Crystal record: SrNi2AuGe (P4/nmm)

The starting structure is that of SrAu3Ge (P4/nmm), with the Au on one of its sites replaced by Ni.

VASP relaxed the atoms and the lattice in PBE, with PBE PAW potentials (Ni_pv, Ge_d, Sr_sv, Au), a 520 eV cutoff, Gaussian smearing of 0.1 eV and 5×5×5 k-points along the computed cell's own vectors. The spins are collinear and spin–orbit coupling is left out, so no moment has an orbital part. An atom's moment is the part within a sphere round it, so the atoms' moments needn't add up to the cell's.

Computing times, on virtual CPUs of a shared Intel Xeon server
Method | k-points | Work | Runs | Total CPU time
PBE (VASP) | 5×5×5 | 1 cell of 10 atoms, relaxed | 7 | 3.8 h
A total includes any relaxation, mostly from another method's geometry, and further runs for band edges, spin states, other properties or references, whose cells and meshes can differ.

A machine-learned potential finds that the relaxed structure, once disturbed, distorts and gains about 32 meV per atom or more. The PBE formation energy is against the pure elements, each relaxed by the same method, and has no fitted corrections. In a test on known compounds, such values lay typically 0.05 eV per atom from measured enthalpies, and over 0.18 in one case of ten. It doesn't show whether the crystal is stable against other compounds.

The crystal is tetragonal, P4/nmm (No. 129, origin choice 1), with a = 5.795 Å, c = 5.557 Å. These and the sites are of the conventional cell, and the computed one has 10 atoms.

Element | Site | Position | Spin moment in PBE (μB)
Ni | 4e | 1/4, 1/4, 1/2 | 0.00
Ge | 2c | 0, 1/2, 0.2788 | 0.00
Sr | 2a | 0, 0, 0 | 0.00
Au | 2c | 1/2, 0, 0.1930 | 0.00

Net spin moment of the 10-atom cell: PBE gives 0.00 μB
Formation energy: PBE gives −0.322 eV/atom
Volume: PBE gives 18.66 Å³ per atom

In PBE the state given has no atom with a moment of 0.1 μB or more, and no gap or one of under 0.1 eV. Its spins started with sizes of 1.5 μB on Ni. The crystal was first relaxed from a start with parallel spins, and two other patterns of signs were then tried at that geometry. Both ended with much the same moments as the first. An order that wasn't tried may lie lower. The relaxation kept the symmetry of the atoms and their starting spins. Any distortions of under 0.02 Å were then averaged out.